Cubic YZrIn2 from first principles

This crystal was built from YZrZn2 (Fm-3m) by replacing Zn by In.

Structure relaxed by r2SCAN in our DFT code. Relaxed separately: the hybrid HSE06 (our DFT code).

Computing times, on virtual CPUs of a shared AMD EPYC server
Method | k-points | One run
r2SCAN (our DFT code) | 9×9×9 | 26 s on 1 CPU
r2SCAN+D3(BJ)-ATM (our DFT code) | 9×9×9 | 17 s on 1 CPU
TM (VASP) | 9×9×9 | not given
HSE06 (our DFT code) | 7×7×7 | 37 s on 2 CPUs
HISS (our DFT code) | 7×7×7 | 40 s on 2 CPUs
One run is the wall time to compute the 4-atom cell from scratch, at fixed geometry with those k-points, plus any analysis of its bands, orbitals and charges, which differs between methods.

A machine-learned potential finds that this structure, once disturbed, distorts and gains at least 56 meV per atom. The plasma energy is the unscreened one, from the bands' slopes on the Fermi surface, which was sampled on a fine grid of its own, and not on the k-mesh. It is not the plasmon's energy, which is shifted by transitions between bands. Among metals that have been measured, Drude fits to optical data mostly come within 10% of such values for simple and noble metals. They are up to about 40% lower for transition metals and their compounds, and lower still for strongly correlated ones. The product ρλ of resistivity and mean free path follows from the Fermi surface alone, which was sampled on a fine grid of its own, and not on the k-mesh. It assumes one mean free path λ for all electrons, and gives neither ρ nor λ by itself. The smaller it is, the less resistivity a thin film's or wire's surfaces add. As a guide to real films it is rough: among metals that have been measured, fits to resistivity against thickness match it for some, and are larger for most, at times tenfold. HSE06 tends to make a metal's bands too wide and its moments too large, so a GGA is often nearer to measurement.

Property | r2SCAN | HSE06
Formation energy (eV/atom) | −0.383 | −0.337
Volume per atom (Å³) | 24.22 | 24.04
Drude plasma energy (mean over directions), in eV | 4.32 | n/a
Resistivity times mean free path, ρλ (mean over directions), in 10⁻¹⁶ Ω m² | 11.9 | n/a

It has no band gap in r2SCAN, and the states at the Fermi level are mainly Zr d and Y d. It has none in HSE06 or HISS either.

At 0 K, PBEsol in our DFT code finds it unstable against strain, though rev-vdW-DF2 in the program VASP finds no imaginary vibration at the zone centre.

Cubic, Fm-3m (No. 225), with a = 7.290 Å
In 8c (1/4, 1/4, 1/4)
Y 4a (0, 0, 0)
Zr 4b (0, 0, 1/2)